Crystal record: Mn2NBr (R-3m)

Mn2NBr was derived from Mn2NF (R-3m; itself made from MnO by substitution) by replacing F by Br.

Method
PBE: plane-wave DFT (VASP), gave the structure
HSEsol: hybrid DFT (our DFT code), at the PBE geometry
r2SCAN: meta-GGA DFT (our DFT code), relaxed for itself

Computing times, on virtual CPUs of a shared Intel Xeon (Granite Rapids) server
Method | k-points | One run
PBE (VASP) | 13×13×13 | not given
r2SCAN (our DFT code) | 13×13×13 | 2.8 min on 1 CPU
HSEsol (our DFT code) | 8×8×8 | 1.8 min on 6 CPUs
One run is the wall time to compute the 4-atom cell from scratch, at fixed geometry with those k-points, plus any analysis of its bands, orbitals and charges, which differs between methods.

A machine-learned potential finds that this structure, once disturbed, distorts and gains at least 150 meV per atom. The density of states is a broadened average over interpolated bands, and can be 20% or more from the value at the Fermi level itself. The formation energy's elemental references include the Br2 molecule and antiferromagnetic fcc Mn. The Fermi velocity is from interpolated bands, which at times puts it 10 to 20% too low. Bulk Mn2NBr was computed with parallel spins. At its relaxed geometry under PBE, the lower of two antiparallel starts ends about 310 meV per magnetic atom lower, so the moment, gap and stability given are not the ground state's.

Properties
Formation energy (eV/atom): PBE gives −0.058
Spin moment per atom (μB): PBE gives 1.40, HSEsol gives 2.30, r2SCAN gives 2.45
Volume per atom (Å³): PBE gives 13.62
Density of states at E_F (states/eV per atom): PBE gives 0.57, r2SCAN gives 0.27
Mean Fermi velocity (10⁵ m/s): PBE gives 2.5, r2SCAN gives 2.4

It has no band gap in PBE, and the states at the Fermi level are mainly Mn d. Local-orbital PBEsol in the program SIESTA disagrees on the formation energy, giving −0.367 eV/atom.

Structure
The crystal is trigonal (R-3m). Its primitive cell in extended XYZ format, in Å:
4
Lattice="-1.6389 -2.8386 0 -3.2778 0 0 1.6389 -0.9462 -5.8562" pbc="T T T"
N 0 0 0
Br 0 -1.892 -2.928
Mn -1.639 -0.946 -0.806
Mn -1.639 -2.839 -5.051